Relaxed structures: Bi2Se2Te

A uniaxial stress strained Bi2Se2Te along [0001]. Positive strain is tensile. The atoms and the rest of the lattice relaxed, so that the only stress is the imposed one.

Bi2Se2Te (R-3m), relaxed in BEEF-vdW (VASP):
{"group": "R-3m", "cell": {"a": 4.317, "c": 31.68}, "sites": [["Bi", "6c", 0, 0, 0.4015], ["Se", "6c", 0, 0, 0.2172], ["Te", "3a", 0, 0, 0]]}

Bi2Se2Te (R-3m), +1.2% uniaxial strain along [0001], relaxed in HSE06+D3 (VASP):
{"group": "R-3m", "cell": {"a": 4.21, "c": 30.485}, "sites": [["Bi", "6c", 0, 0, 0.4028], ["Se", "6c", 0, 0, 0.2148], ["Te", "3a", 0, 0, 0]]}

Bi2Se2Te (R-3m), +1.2% uniaxial strain along [0001], relaxed in rev-vdW-DF2 (VASP):
{"group": "R-3m", "cell": {"a": 4.254, "c": 29.661}, "sites": [["Bi", "6c", 0, 0, 0.4053], ["Se", "6c", 0, 0, 0.2095], ["Te", "3a", 0, 0, 0]]}

Bi2Se2Te (R-3m), +1.2% uniaxial strain along [0001], relaxed in r2SCAN+D3(BJ) (VASP):
{"group": "R-3m", "cell": {"a": 4.227, "c": 30.106}, "sites": [["Bi", "6c", 0, 0, 0.404], ["Se", "6c", 0, 0, 0.2126], ["Te", "3a", 0, 0, 0]]}

Bi2Se2Te (R-3m), +1.2% uniaxial strain along [0001], relaxed in rVV10 (Quantum ESPRESSO):
{"group": "R-3m", "cell": {"a": 4.316, "c": 29.779}, "sites": [["Bi", "6c", 0, 0, 0.406], ["Se", "6c", 0, 0, 0.209], ["Te", "3a", 0, 0, 0]]}

Bi2Se2Te (R-3m), +2.4% uniaxial strain along [0001], relaxed in HSE06+D3 (VASP):
{"group": "R-3m", "cell": {"a": 4.205, "c": 30.846}, "sites": [["Bi", "6c", 0, 0, 0.4022], ["Se", "6c", 0, 0, 0.2159], ["Te", "3a", 0, 0, 0]]}

Bi2Se2Te (R-3m), +2.4% uniaxial strain along [0001], relaxed in rev-vdW-DF2 (VASP):
{"group": "R-3m", "cell": {"a": 4.244, "c": 30.012}, "sites": [["Bi", "6c", 0, 0, 0.4048], ["Se", "6c", 0, 0, 0.2104], ["Te", "3a", 0, 0, 0]]}

Bi2Se2Te (R-3m), +2.4% uniaxial strain along [0001], relaxed in r2SCAN+D3(BJ) (VASP):
{"group": "R-3m", "cell": {"a": 4.219, "c": 30.463}, "sites": [["Bi", "6c", 0, 0, 0.4035], ["Se", "6c", 0, 0, 0.2135], ["Te", "3a", 0, 0, 0]]}

Bi2Se2Te (R-3m), +2.4% uniaxial strain along [0001], relaxed in rVV10 (Quantum ESPRESSO):
{"group": "R-3m", "cell": {"a": 4.304, "c": 30.132}, "sites": [["Bi", "6c", 0, 0, 0.4055], ["Se", "6c", 0, 0, 0.2097], ["Te", "3a", 0, 0, 0]]}

Bi2Se2Te (R-3m), +3.6% uniaxial strain along [0001], relaxed in HSE06+D3 (VASP):
{"group": "R-3m", "cell": {"a": 4.2, "c": 31.208}, "sites": [["Bi", "6c", 0, 0, 0.4015], ["Se", "6c", 0, 0, 0.217], ["Te", "3a", 0, 0, 0]]}

Bi2Se2Te (R-3m), +3.6% uniaxial strain along [0001], relaxed in rev-vdW-DF2 (VASP):
{"group": "R-3m", "cell": {"a": 4.235, "c": 30.364}, "sites": [["Bi", "6c", 0, 0, 0.4043], ["Se", "6c", 0, 0, 0.2114], ["Te", "3a", 0, 0, 0]]}

Bi2Se2Te (R-3m), +3.6% uniaxial strain along [0001], relaxed in r2SCAN+D3(BJ) (VASP):
{"group": "R-3m", "cell": {"a": 4.212, "c": 30.82}, "sites": [["Bi", "6c", 0, 0, 0.4029], ["Se", "6c", 0, 0, 0.2145], ["Te", "3a", 0, 0, 0]]}

Bi2Se2Te (R-3m), +3.6% uniaxial strain along [0001], relaxed in BEEF-vdW (VASP):
{"group": "R-3m", "cell": {"a": 4.304, "c": 32.824}, "sites": [["Bi", "6c", 0, 0, 0.3996], ["Se", "6c", 0, 0, 0.2206], ["Te", "3a", 0, 0, 0]]}

Bi2Se2Te (R-3m), +3.6% uniaxial strain along [0001], relaxed in rVV10 (Quantum ESPRESSO):
{"group": "R-3m", "cell": {"a": 4.294, "c": 30.485}, "sites": [["Bi", "6c", 0, 0, 0.4051], ["Se", "6c", 0, 0, 0.2105], ["Te", "3a", 0, 0, 0]]}

Bi2Se2Te (R-3m), +3.6% uniaxial strain along [0001], other dimensions held, relaxed in HSE06+D3 (VASP):
{"group": "R-3m", "cell": {"a": 4.216, "c": 31.208}, "sites": [["Bi", "6c", 0, 0, 0.4013], ["Se", "6c", 0, 0, 0.2175], ["Te", "3a", 0, 0, 0]]}

Bi2Se2Te (R-3m), +3.6% uniaxial strain along [0001], other dimensions held, relaxed in rev-vdW-DF2 (VASP):
{"group": "R-3m", "cell": {"a": 4.265, "c": 30.364}, "sites": [["Bi", "6c", 0, 0, 0.404], ["Se", "6c", 0, 0, 0.2121], ["Te", "3a", 0, 0, 0]]}

Bi2Se2Te (R-3m), +3.6% uniaxial strain along [0001], other dimensions held, relaxed in r2SCAN+D3(BJ) (VASP):
{"group": "R-3m", "cell": {"a": 4.237, "c": 30.82}, "sites": [["Bi", "6c", 0, 0, 0.4027], ["Se", "6c", 0, 0, 0.2151], ["Te", "3a", 0, 0, 0]]}

Bi2Se2Te (R-3m), +3.6% uniaxial strain along [0001], other dimensions held, relaxed in rVV10 (Quantum ESPRESSO):
{"group": "R-3m", "cell": {"a": 4.329, "c": 30.485}, "sites": [["Bi", "6c", 0, 0, 0.4048], ["Se", "6c", 0, 0, 0.2112], ["Te", "3a", 0, 0, 0]]}
